Relaxed structures: HfWVC3

In HfWVC3 at 15 GPa, every V atom was replaced by Zr, Nb or Ta. Each began in the structure of HfWVC3, and the atoms and the lattice relaxed at 15 GPa within its symmetry.

HfWZrC3 (P-3m1), at 15 GPa, relaxed in PBE:
{"group": "P-3m1", "cell": {"a": 3.19, "c": 15.475}, "sites": [["C", "1a", 0, 0, 0], ["C", "1b", 0, 0, 0.5], ["C", "2d", "1/3", "2/3", 0.3471], ["C", "2d", "1/3", "2/3", 0.8239], ["Hf", "2c", 0, 0, 0.2591], ["W", "2d", "1/3", "2/3", 0.5744], ["Zr", "2d", "1/3", "2/3", 0.0868]]}

HfWNbC3 (P-3m1), at 15 GPa, relaxed in PBE:
{"group": "P-3m1", "cell": {"a": 3.127, "c": 15.379}, "sites": [["C", "1a", 0, 0, 0], ["C", "1b", 0, 0, 0.5], ["C", "2d", "1/3", "2/3", 0.3412], ["C", "2d", "1/3", "2/3", 0.8342], ["Hf", "2c", 0, 0, 0.2533], ["Nb", "2d", "1/3", "2/3", 0.0814], ["W", "2d", "1/3", "2/3", 0.5811]]}

HfWTaC3 (P-3m1), at 15 GPa, relaxed in PBE:
{"group": "P-3m1", "cell": {"a": 3.126, "c": 15.368}, "sites": [["C", "1a", 0, 0, 0], ["C", "1b", 0, 0, 0.5], ["C", "2d", "1/3", "2/3", 0.3412], ["C", "2d", "1/3", "2/3", 0.835], ["Hf", "2c", 0, 0, 0.2535], ["Ta", "2d", "1/3", "2/3", 0.0818], ["W", "2d", "1/3", "2/3", 0.5815]]}
